Relaxed structures: Fe3NiB4

In Fe3NiB4, every Ni atom was replaced by Co or Pt. Each began in the structure of Fe3NiB4, and the atoms and the lattice relaxed within its symmetry.

Fe3NiB4 (Imm2), spin-polarized, relaxed in r2SCAN (VASP) (doubtful):
{"group": "Imm2", "cell": {"a": 2.917, "b": 2.928, "c": 14.933}, "sites": [["B", "2a", 0, 0, 0.0874], ["B", "2a", 0, 0, 0.4115], ["B", "2b", 0, 0.5, 0.3433], ["B", "2b", 0, 0.5, 0.6573], ["Fe", "2a", 0, 0, 0.9477], ["Fe", "2b", 0, 0.5, 0.1968], ["Fe", "2b", 0, 0.5, 0.8027], ["Ni", "2a", 0, 0, 0.5533]]}

Fe3PtB4 (Imm2), spin-polarized, relaxed in r2SCAN (VASP) (doubtful):
{"group": "Imm2", "cell": {"a": 3.005, "b": 3.023, "c": 15.619}, "sites": [["B", "2a", 0, 0, 0.0975], ["B", "2a", 0, 0, 0.4046], ["B", "2b", 0, 0.5, 0.3418], ["B", "2b", 0, 0.5, 0.664], ["Fe", "2a", 0, 0, 0.9393], ["Fe", "2b", 0, 0.5, 0.2017], ["Fe", "2b", 0, 0.5, 0.8017], ["Pt", "2a", 0, 0, 0.5494]]}

Fe3PtB4 (Imm2), held on the lattice of Fe3NiB4, spin-polarized, relaxed in PBEsol (VASP):
{"group": "Imm2", "cell": {"a": 2.912, "b": 2.912, "c": 14.663}, "sites": [["B", "2a", 0, 0, 0.3364], ["B", "2a", 0, 0, 0.6713], ["B", "2b", 0, 0.5, 0.097], ["B", "2b", 0, 0.5, 0.4038], ["Fe", "2a", 0, 0, 0.1988], ["Fe", "2a", 0, 0, 0.8042], ["Fe", "2b", 0, 0.5, 0.9385], ["Pt", "2b", 0, 0.5, 0.5499]]}
